Trigonal Ga2Al2NSb3 from first principles

This crystal was derived from Ga2Al2NAs3 (P3m1; itself made from GaAs by substitution) by replacing As by Sb.

Structure relaxed by r2SCAN in the program VASP. Relaxed separately: PBEsol (VASP) and the machine-learned potential PET-OMat-S.

Computing times, on virtual CPUs of a shared Intel Xeon server
Method | k-points | One run
r2SCAN (VASP) | 11×11×3 | 6 min on 1 CPU
PBEsol (VASP) | 11×11×3 | 2.4 min on 1 CPU
r2SCAN+rVV10 (VASP) | 11×11×3 | 6.9 min on 2 CPUs
HSE06 (VASP) | 12×12×4 | 53 min on 16 CPUs
PET-OMat-S | n/a | under 1 s on 1 CPU
One run is the wall time to compute the 8-atom cell from scratch, at fixed geometry with those k-points, plus any analysis of its bands, orbitals and charges, which differs between methods. HSE06 (VASP) takes its exact exchange from every second k-point along each axis.

A machine-learned potential finds that this structure, once disturbed, distorts and gains at least 212 meV per atom. The density of states is a broadened average over interpolated bands, and can be 20% or more from the value at the Fermi level itself.

data_Ga2Al2NSb3
_symmetry_space_group_name_H-M 'P3m1'
_symmetry_Int_Tables_number 156
_cell_length_a 4.074
_cell_length_b 4.074
_cell_length_c 13.469
_cell_angle_alpha 90
_cell_angle_beta 90
_cell_angle_gamma 120
loop_
_atom_site_label
_atom_site_fract_x
_atom_site_fract_y
_atom_site_fract_z
N1 0.3333 0.6667 0.6855
Al1 0.3333 0.6667 0.9882
Al2 0.6667 0.3333 0.7121
Ga1 0.3333 0.6667 0.5417
Ga2 0.6667 0.3333 0.2637
Sb1 0.3333 0.6667 0.1871
Sb2 0.6667 0.3333 0.459
Sb3 0.6667 0.3333 0.9107

Method | Formation energy (eV/atom) | Volume per atom (Å³) | Density of states at E_F (states/eV per atom)
r2SCAN | −0.014 | 24.20 | 0.10
PBEsol | 0.060 | 23.92 | 0.15
PET-OMat-S | 0.057 | 24.91 | n/a

It has no band gap in r2SCAN. It has none in HSE06 either.

At 0 K, PET-OMat-S finds it unstable, with imaginary vibration at the zone centre (down to 148i cm⁻¹).